RhRuZn2 (Fm-3m)

RhRuZn2 was derived from ScRuGa2 (Fm-3m) by replacing Ga by Zn, then replacing Sc by Rh.

How was it computed?
Our DFT code relaxed the cell in PBE, with our DFT code's soft PAW datasets, plane waves to 420 eV, Gaussian smearing of 0.1 eV. That geometry also served for r2SCAN (GPAW). A copy was also relaxed with the machine-learned potential MACE-MPA-0 and PBEsol (VASP).

Computing times, on virtual CPUs of a shared Intel Xeon (Granite Rapids) server
Method | k-points | One run
PBE (our DFT code) | 11×11×11 | 45 s on 1 CPU
PBEsol (VASP) | 11×11×11 | not given
r2SCAN (GPAW) | 11×11×11 | not given
MACE-MPA-0 | n/a | under 1 s on 1 CPU
One run is the wall time to compute the 4-atom cell from scratch, at fixed geometry with those k-points, plus any analysis of its bands, orbitals and charges, which differs between methods.

A machine-learned potential finds that this structure, once disturbed, distorts and gains at least 6 meV per atom. The density of states is a broadened average over interpolated bands, and can be 20% or more from the value at the Fermi level itself. The spins were started parallel, and another order may lie lower.

What does the calculation predict?
Formation energy (eV/atom): PBE gives −0.070, MACE-MPA-0 gives −0.104, PBEsol gives −0.047
Spin moment per atom (μB): PBE gives 0.23, r2SCAN gives 0.34, PBEsol gives 0.21
Volume per atom (Å³): PBE gives 13.82, MACE-MPA-0 gives 13.89, PBEsol gives 13.24
Bulk modulus (GPa): PBE gives 176, MACE-MPA-0 gives 150, PBEsol gives 204
Density of states at E_F (states/eV per atom): PBE gives 1.32, r2SCAN gives 1.16, PBEsol gives 1.33
Shear modulus (GPa): PBE gives 61, MACE-MPA-0 gives 71, PBEsol gives 72

It has no band gap in PBE, and the states at the Fermi level are mainly Ru d and Rh d.

What is known of its stability?
At 0 K, PBE finds no imaginary vibration at the zone centre, though MACE-MPA-0 finds it unstable, with imaginary vibration in a supercell of 32 atoms (down to 53i cm⁻¹).

Where are the atoms?
Cubic, Fm-3m (No. 225), with a = 6.047 Å
Rh 4a (0, 0, 0)
Zn 8c (1/4, 1/4, 1/4)
Ru 4b (0, 0, 1/2)